Relaxed structures: CoNiB2

In CoNiB2, every Ni atom was replaced by Mn, Fe or Pt. Each began in the structure of CoNiB2, and the atoms and the lattice relaxed within its symmetry.

CoPtB2 (Amm2), held on the lattice of CoNiB2, relaxed in PBE (VASP):
{"group": "Amm2", "cell": {"a": 2.989, "b": 2.922, "c": 7.27}, "sites": [["B", "2a", 0, 0, 0.561], ["B", "2b", 0.5, 0, 0.4287], ["Co", "2a", 0, 0, 0.8589], ["Pt", "2b", 0.5, 0, 0.1514]]}
